Relaxed structures: CdHgZn6S8

In CdHgZn6S8, every S atom was replaced by Se or Te. Each began in the structure of CdHgZn6S8, and the atoms and the lattice relaxed within its symmetry.

CdHgZn6S8 (P3m1), relaxed in r2SCAN:
{"group": "P3m1", "cell": {"a": 3.879, "c": 25.758}, "sites": [["Cd", "1a", 0, 0, 0.4938], ["Hg", "1b", "1/3", "2/3", 0.6367], ["S", "1a", 0, 0, 0.0932], ["S", "1a", 0, 0, 0.3327], ["S", "1a", 0, 0, 0.5913], ["S", "1a", 0, 0, 0.8537], ["S", "1b", "1/3", "2/3", 0.2131], ["S", "1b", "1/3", "2/3", 0.7344], ["S", "1c", "2/3", "1/3", 0.4519], ["S", "1c", "2/3", "1/3", 0.9736], ["Zn", "1a", 0, 0, 0.0028], ["Zn", "1a", 0, 0, 0.2423], ["Zn", "1a", 0, 0, 0.7632], ["Zn", "1b", "1/3", "2/3", 0.1226], ["Zn", "1c", "2/3", "1/3", 0.3618], ["Zn", "1c", "2/3", "1/3", 0.8831]]}

CdHgZn6Se8 (P3m1), relaxed in PBEsol:
{"group": "P3m1", "cell": {"a": 4.05, "c": 26.795}, "sites": [["Cd", "1a", 0, 0, 0.4946], ["Hg", "1b", "1/3", "2/3", 0.6352], ["Se", "1a", 0, 0, 0.0933], ["Se", "1a", 0, 0, 0.334], ["Se", "1a", 0, 0, 0.5918], ["Se", "1a", 0, 0, 0.8526], ["Se", "1b", "1/3", "2/3", 0.2139], ["Se", "1b", "1/3", "2/3", 0.7327], ["Se", "1c", "2/3", "1/3", 0.4539], ["Se", "1c", "2/3", "1/3", 0.9732], ["Zn", "1a", 0, 0, 0.0024], ["Zn", "1a", 0, 0, 0.2431], ["Zn", "1a", 0, 0, 0.7615], ["Zn", "1b", "1/3", "2/3", 0.1227], ["Zn", "1c", "2/3", "1/3", 0.3631], ["Zn", "1c", "2/3", "1/3", 0.882]]}

CdHgZn6Te8 (P3m1), relaxed in PBEsol:
{"group": "P3m1", "cell": {"a": 4.352, "c": 28.71}, "sites": [["Cd", "1a", 0, 0, 0.496], ["Hg", "1b", "1/3", "2/3", 0.6333], ["Te", "1a", 0, 0, 0.0933], ["Te", "1a", 0, 0, 0.3357], ["Te", "1a", 0, 0, 0.5928], ["Te", "1a", 0, 0, 0.8509], ["Te", "1b", "1/3", "2/3", 0.2148], ["Te", "1b", "1/3", "2/3", 0.7303], ["Te", "1c", "2/3", "1/3", 0.4566], ["Te", "1c", "2/3", "1/3", 0.9724], ["Zn", "1a", 0, 0, 0.0019], ["Zn", "1a", 0, 0, 0.2443], ["Zn", "1a", 0, 0, 0.7593], ["Zn", "1b", "1/3", "2/3", 0.1229], ["Zn", "1c", "2/3", "1/3", 0.365], ["Zn", "1c", "2/3", "1/3", 0.8805]]}

CdHgZn6Se8 (P3m1), held on the lattice of CdHgZn6S8, relaxed in r2SCAN:
{"group": "P3m1", "cell": {"a": 3.879, "c": 25.759}, "sites": [["Cd", "1a", 0, 0, 0.4948], ["Hg", "1b", "1/3", "2/3", 0.638], ["Se", "1a", 0, 0, 0.0932], ["Se", "1a", 0, 0, 0.3326], ["Se", "1a", 0, 0, 0.5912], ["Se", "1a", 0, 0, 0.8538], ["Se", "1b", "1/3", "2/3", 0.2131], ["Se", "1b", "1/3", "2/3", 0.7349], ["Se", "1c", "2/3", "1/3", 0.4515], ["Se", "1c", "2/3", "1/3", 0.9738], ["Zn", "1a", 0, 0, 0.0025], ["Zn", "1a", 0, 0, 0.2419], ["Zn", "1a", 0, 0, 0.7629], ["Zn", "1b", "1/3", "2/3", 0.1221], ["Zn", "1c", "2/3", "1/3", 0.361], ["Zn", "1c", "2/3", "1/3", 0.8827]]}

CdHgZn6Se8 (P3m1), held on the lattice of CdHgZn6S8, relaxed in PBEsol:
{"group": "P3m1", "cell": {"a": 3.854, "c": 25.563}, "sites": [["Cd", "1a", 0, 0, 0.4949], ["Hg", "1b", "1/3", "2/3", 0.6378], ["Se", "1a", 0, 0, 0.0933], ["Se", "1a", 0, 0, 0.3328], ["Se", "1a", 0, 0, 0.5913], ["Se", "1a", 0, 0, 0.8538], ["Se", "1b", "1/3", "2/3", 0.2133], ["Se", "1b", "1/3", "2/3", 0.7348], ["Se", "1c", "2/3", "1/3", 0.4518], ["Se", "1c", "2/3", "1/3", 0.9738], ["Zn", "1a", 0, 0, 0.0024], ["Zn", "1a", 0, 0, 0.2419], ["Zn", "1a", 0, 0, 0.7627], ["Zn", "1b", "1/3", "2/3", 0.122], ["Zn", "1c", "2/3", "1/3", 0.361], ["Zn", "1c", "2/3", "1/3", 0.8825]]}
